Trigonal Ca2LaTaSe6 from first principles

This crystal was modelled from Ba2LaTaO6 (R-3) by replacing O by Se, then replacing Ba by Ca.

Method
Our DFT code relaxed the cell in r2SCAN, with our DFT code's soft PAW datasets, plane waves to 500 eV, Gaussian smearing of 0.02 eV. That geometry also served for the hybrid HSE06 (VASP). A copy was also relaxed with PBEsol (our DFT code).

Computing times, on virtual CPUs of a shared AMD EPYC server
Method | k-points | One run
r2SCAN (our DFT code) | 5×5×5 | 68 s on 1 CPU
PBEsol (our DFT code) | 5×5×5 | 50 s on 1 CPU
TPSSh (VASP) | 3×3×3 | not given
HSE06 (VASP) | 3×3×3 | not given
One run is the wall time to compute the 10-atom cell from scratch, at fixed geometry with those k-points, plus any analysis of its bands, orbitals and charges, which differs between methods.

Structure
The crystal is trigonal (R-3). Its primitive cell in JSON:
{"lattice_angstrom": [[3.691, 2.131, 6.0969], [-3.691, 2.131, 6.0969], [0.0, -4.262, 6.0969]], "species": ["Se", "Se", "Se", "Se", "Se", "Se", "Ca", "Ca", "La", "Ta"], "fractional": [[0.284, 0.6033, 0.856], [0.716, 0.3967, 0.144], [0.856, 0.284, 0.6033], [0.144, 0.716, 0.3967], [0.6033, 0.856, 0.284], [0.3967, 0.144, 0.716], [0.3024, 0.3024, 0.3024], [0.6976, 0.6976, 0.6976], [0.0, 0.0, 0.0], [0.5, 0.5, 0.5]]}

Properties
Method | Band gap (eV) | Formation energy (eV/atom) | Volume per atom (Å³) | Bulk modulus (GPa)
r2SCAN | 1.03 | −1.669 | 28.77 | n/a
HSE06 | 1.38 | n/a | n/a | n/a
PBEsol | 0.70 | −1.415 | 27.92 | 54

In r2SCAN the gap is direct; the valence edge is mainly Se p; the conduction edge is mainly Ta d.

Stability
At 0 K, r2SCAN finds no imaginary vibration at the zone centre, though GAM in the program VASP finds it unstable, with imaginary vibration at the zone centre (down to 60i cm⁻¹).